Relaxed structures: Ti3AlO

Films of Ti3AlO with (110) faces were cut to different thicknesses. Each has the bulk's composition, and bare surfaces. Indices refer to the conventional cell of the ordered crystal (Cmcm). The in-plane lattice was held at the bulk's, and all atoms relaxed.

Ti3AlO (Cmcm), relaxed in r2SCAN+D3(BJ):
{"group": "Cmcm", "cell": {"a": 3.008, "b": 10.614, "c": 8.434}, "sites": [["Al", "4c", 0, 0.2527, 0.25], ["O", "4a", 0, 0, 0], ["Ti", "4c", 0, 0.0334, 0.75], ["Ti", "8f", 0, 0.3688, 0.5301]]}

The (110) surface of Ti3AlO (Cmcm), 5.8 Å film, relaxed in r2SCAN:
20
Lattice="8.4925 0 0 0 5.5492 0 0 0 18.0416" pbc="T T F"
Al 2.123 3.542 6.661
Ti 4.625 4.648 6.744
Ti 8.114 4.648 6.744
O 4.295 0.803 7.591
O 8.443 0.803 7.591
Ti 2.123 0.571 7.667
Ti 6.369 1.208 7.656
Al 6.369 3.74 8.441
Ti 0.3 2.6 8.496
Ti 3.946 2.6 8.496
Ti 4.546 5.433 9.546
Ti 8.192 5.433 9.546
Al 2.123 4.293 9.601
Ti 2.123 1.276 10.385
Ti 6.369 1.913 10.375
O 0.049 1.681 10.45
O 4.197 1.681 10.45
Ti 0.378 3.385 11.298
Ti 3.868 3.385 11.298
Al 6.369 4.491 11.38

The (110) surface of Ti3AlO (Cmcm), 5.8 Å film, relaxed in PBEsol:
20
Lattice="8.4431 0 0 0 5.5082 0 0 0 18.0416" pbc="T T F"
Al 2.111 3.498 6.674
Ti 4.595 4.605 6.762
Ti 8.07 4.605 6.762
O 4.259 0.798 7.586
O 8.405 0.798 7.586
Ti 2.111 0.581 7.671
Ti 6.332 1.172 7.675
Ti 0.291 2.571 8.501
Ti 3.931 2.571 8.501
Al 6.332 3.719 8.457
Ti 4.512 5.402 9.54
Ti 8.152 5.402 9.54
Al 2.111 4.255 9.584
Ti 2.111 1.294 10.367
Ti 6.332 1.884 10.371
O 0.038 1.667 10.456
O 4.184 1.667 10.456
Ti 0.373 3.369 11.279
Ti 3.848 3.369 11.279
Al 6.332 4.476 11.367

The (110) surface of Ti3AlO (Cmcm), 5.8 Å film, relaxed in r2SCAN+D3(BJ):
20
Lattice="8.4384 0 0 0 5.5167 0 0 0 18.0416" pbc="T T F"
Al 2.11 3.509 6.649
Ti 4.609 4.611 6.736
Ti 8.049 4.611 6.736
O 4.267 0.794 7.59
O 8.391 0.794 7.59
Ti 6.329 1.21 7.643
Ti 2.11 0.555 7.663
Al 6.329 3.718 8.445
Ti 0.306 2.585 8.497
Ti 3.913 2.585 8.497
Ti 4.525 5.401 9.544
Ti 8.132 5.401 9.544
Al 2.11 4.268 9.597
Ti 2.11 1.259 10.399
Ti 6.329 1.914 10.379
O 0.048 1.675 10.452
O 4.172 1.675 10.452
Ti 0.389 3.375 11.306
Ti 3.83 3.375 11.306
Al 6.329 4.477 11.393

The (110) surface of Ti3AlO (Cmcm), 8.7 Å film, relaxed in r2SCAN:
30
Lattice="8.4925 0 0 0 5.5492 0 0 0 20.9362" pbc="T T F"
Al 2.123 3.516 6.737
Ti 4.612 4.643 6.726
Ti 8.127 4.643 6.726
O 4.29 0.813 7.56
O 8.448 0.813 7.56
Ti 6.369 1.23 7.559
Ti 2.123 0.556 7.668
Al 6.369 3.753 8.402
Ti 0.266 2.584 8.535
Ti 3.98 2.584 8.535
Ti 4.537 5.455 9.461
Ti 8.201 5.455 9.461
Al 2.123 4.272 9.638
Ti 6.369 1.979 10.426
Ti 2.123 1.333 10.51
O 0 1.656 10.468
O 4.246 1.656 10.468
Al 6.369 4.589 11.298
Ti 0.291 3.406 11.475
Ti 3.955 3.406 11.475
Ti 4.513 0.727 12.401
Ti 8.226 0.727 12.401
Al 2.123 5.108 12.535
Ti 6.369 2.756 13.269
Ti 2.123 2.081 13.377
O 0.044 2.499 13.376
O 4.202 2.499 13.376
Ti 0.366 4.218 14.211
Ti 3.881 4.218 14.211
Al 6.369 5.344 14.199

The (110) surface of Ti3AlO (Cmcm), 8.7 Å film, relaxed in PBEsol:
30
Lattice="8.4431 0 0 0 5.5082 0 0 0 20.9362" pbc="T T F"
Al 2.111 3.463 6.754
Ti 4.571 4.591 6.754
Ti 8.093 4.591 6.754
O 4.25 0.804 7.555
O 8.415 0.804 7.555
Ti 6.332 1.184 7.589
Ti 2.111 0.553 7.675
Al 6.332 3.73 8.426
Ti 0.257 2.542 8.55
Ti 3.964 2.542 8.55
Ti 4.504 5.435 9.459
Ti 8.161 5.435 9.459
Al 2.111 4.236 9.645
Ti 6.332 1.934 10.428
Ti 2.111 1.353 10.508
O 0 1.644 10.468
O 4.222 1.644 10.468
Al 6.332 4.559 11.291
Ti 0.282 3.361 11.477
Ti 3.939 3.361 11.477
Ti 4.479 0.745 12.386
Ti 8.186 0.745 12.386
Al 2.111 5.066 12.51
Ti 2.111 2.103 13.347
Ti 6.332 2.734 13.261
O 0.028 2.483 13.381
O 4.193 2.483 13.381
Ti 0.35 4.204 14.182
Ti 3.872 4.204 14.182
Al 6.332 5.333 14.182

The (110) surface of Ti3AlO (Cmcm), 8.7 Å film, relaxed in r2SCAN+D3(BJ):
30
Lattice="8.4384 0 0 0 5.5167 0 0 0 20.9362" pbc="T T F"
Al 2.11 3.481 6.717
Ti 4.598 4.606 6.72
Ti 8.059 4.606 6.72
O 4.26 0.803 7.564
O 8.397 0.803 7.564
Ti 6.329 1.232 7.554
Ti 2.11 0.529 7.675
Al 6.329 3.729 8.411
Ti 0.281 2.576 8.536
Ti 3.939 2.576 8.536
Ti 4.513 5.418 9.461
Ti 8.145 5.418 9.461
Al 2.11 4.246 9.651
Ti 6.329 1.972 10.424
Ti 2.11 1.32 10.512
O 0 1.646 10.468
O 4.219 1.646 10.468
Al 6.329 4.563 11.285
Ti 0.293 3.391 11.475
Ti 3.926 3.391 11.475
Ti 4.5 0.717 12.4
Ti 8.158 0.717 12.4
Al 2.11 5.08 12.525
Ti 6.329 2.763 13.261
Ti 2.11 2.061 13.382
O 0.041 2.489 13.373
O 4.178 2.489 13.373
Ti 0.379 4.203 14.216
Ti 3.84 4.203 14.216
Al 6.329 5.328 14.219

The (110) surface of Ti3AlO (Cmcm), 11.6 Å film, relaxed in r2SCAN:
40
Lattice="8.4925 0 0 0 5.5492 0 0 0 23.8307" pbc="T T F"
Ti 4.603 4.647 6.709
Ti 8.135 4.647 6.709
Al 2.123 3.522 6.759
O 4.292 0.815 7.553
O 8.447 0.815 7.553
Ti 6.369 1.236 7.555
Ti 2.123 0.561 7.694
Al 6.369 3.761 8.367
Ti 0.253 2.587 8.538
Ti 3.993 2.587 8.538
Ti 4.525 5.441 9.443
Ti 8.213 5.441 9.443
Al 2.123 4.246 9.668
Ti 6.369 1.98 10.362
Ti 2.123 1.315 10.478
O 0 1.661 10.464
O 4.247 1.661 10.464
Al 6.369 4.591 11.259
Ti 0.264 3.405 11.507
Ti 3.982 3.405 11.507
Ti 4.51 0.734 12.324
Ti 8.229 0.734 12.324
Al 2.123 5.098 12.572
O 0 2.479 13.367
O 4.246 2.479 13.367
Ti 6.369 2.825 13.353
Ti 2.123 2.16 13.469
Al 6.369 5.443 14.163
Ti 0.279 4.248 14.388
Ti 3.967 4.248 14.388
Ti 4.5 1.552 15.293
Ti 8.239 1.552 15.293
Al 2.123 0.378 15.463
Ti 6.369 3.579 16.137
Ti 2.123 2.904 16.276
O 0.045 3.325 16.277
O 4.201 3.325 16.277
Al 6.369 0.618 17.072
Ti 0.357 5.042 17.122
Ti 3.889 5.042 17.122

The (110) surface of Ti3AlO (Cmcm), 11.6 Å film, relaxed in PBEsol:
40
Lattice="8.4431 0 0 0 5.5082 0 0 0 23.8307" pbc="T T F"
Ti 4.562 4.598 6.745
Ti 8.103 4.598 6.745
Al 2.111 3.468 6.794
O 4.248 0.807 7.557
O 8.417 0.807 7.557
Ti 6.332 1.186 7.592
Ti 2.111 0.561 7.71
Al 6.332 3.737 8.395
Ti 0.239 2.545 8.565
Ti 3.983 2.545 8.565
Ti 4.491 5.413 9.449
Ti 8.173 5.413 9.449
Al 2.111 4.205 9.687
Ti 6.332 1.936 10.373
Ti 2.111 1.321 10.49
O 0.003 1.646 10.467
O 4.219 1.646 10.467
Al 6.332 4.561 11.258
Ti 0.254 3.359 11.515
Ti 3.968 3.359 11.515
Ti 4.475 0.75 12.315
Ti 8.189 0.75 12.315
Al 2.111 5.056 12.572
Ti 6.332 2.788 13.341
O 4.224 2.463 13.363
O 8.44 2.463 13.363
Ti 2.111 2.173 13.458
Al 6.332 5.413 14.144
Ti 0.27 4.205 14.382
Ti 3.952 4.205 14.382
Ti 4.46 1.564 15.265
Ti 8.204 1.564 15.265
Al 2.111 0.372 15.435
Ti 6.332 3.548 16.12
Ti 2.111 2.923 16.239
O 0.026 3.302 16.274
O 4.196 3.302 16.274
Al 6.332 0.641 17.037
Ti 0.34 5.019 17.086
Ti 3.881 5.019 17.086

The (110) surface of Ti3AlO (Cmcm), 11.6 Å film, relaxed in r2SCAN+D3(BJ):
40
Lattice="8.4384 0 0 0 5.5167 0 0 0 23.8307" pbc="T T F"
Al 2.11 3.486 6.742
Ti 4.595 4.608 6.712
Ti 8.063 4.608 6.712
O 4.263 0.803 7.564
O 8.395 0.803 7.564
Ti 6.329 1.236 7.554
Ti 2.11 0.532 7.704
Al 6.329 3.733 8.389
Ti 0.271 2.577 8.543
Ti 3.948 2.577 8.543
Ti 4.504 5.403 9.449
Ti 8.153 5.403 9.449
Al 2.11 4.22 9.685
Ti 6.329 1.971 10.37
Ti 2.11 1.299 10.489
O 0 1.649 10.466
O 4.219 1.649 10.466
Al 6.329 4.562 11.26
Ti 0.27 3.389 11.508
Ti 3.949 3.389 11.508
Ti 4.49 0.726 12.322
Ti 8.168 0.726 12.322
Al 2.11 5.07 12.571
Ti 6.329 2.817 13.342
O 0 2.466 13.365
O 4.219 2.466 13.365
Ti 2.11 2.144 13.461
Al 6.329 5.412 14.146
Ti 0.285 4.229 14.381
Ti 3.934 4.229 14.381
Ti 4.49 1.539 15.287
Ti 8.167 1.539 15.287
Al 2.11 0.383 15.442
Ti 6.329 3.584 16.126
Ti 2.11 2.879 16.277
O 0.044 3.312 16.267
O 4.176 3.312 16.267
Al 6.329 0.629 17.089
Ti 0.375 5.024 17.119
Ti 3.844 5.024 17.119
